Orthorhombic Ti2GaSi from first principles

The starting structure is that of TiSi (Pnma), with 1/2 of the Si replaced by Ga in one ordered arrangement.

How was it computed?
PBE: plane-wave DFT (GPAW), gave the structure
SevenNet-l3i5: machine-learned potential, relaxed for itself

Computing times, on virtual CPUs of a shared server
Method | k-points | One run
PBE (GPAW) | 10×7×6 | 2.2 min on 4 CPUs
SevenNet-l3i5 | n/a | under 1 s on 1 CPU
One run is the wall time to compute the 8-atom cell from scratch, at fixed geometry with those k-points, plus any analysis of its bands, orbitals and charges, which differs between methods.

The density of states is a broadened average over interpolated bands, and can be 20% or more from the value at the Fermi level itself.

What does the calculation predict?
Property | Method and value
Formation energy (eV/atom) | PBE gives −0.579, SevenNet-l3i5 gives −0.604
Volume per atom (Å³) | PBE gives 15.87, SevenNet-l3i5 gives 15.86
Bulk modulus (GPa) | SevenNet-l3i5 gives 133
Density of states at E_F (states/eV per atom) | PBE gives 0.69

It has no band gap in PBE, and the states at the Fermi level are mainly Ti d.

What is known of its stability?
At 0 K, SevenNet-l3i5 finds no imaginary vibration in a supercell of 64 atoms.

Where are the atoms?
The crystal is orthorhombic, Pmc21 (No. 26), with a = 3.685 Å, b = 5.122 Å, c = 6.725 Å. Its sites are Si 2b (1/2, 0.109, 0.956); Ti 2a (0, 0.108, 0.679), 2b (1/2, 0.364, 0.322); Ga 2a (0, 0.414, 0.044).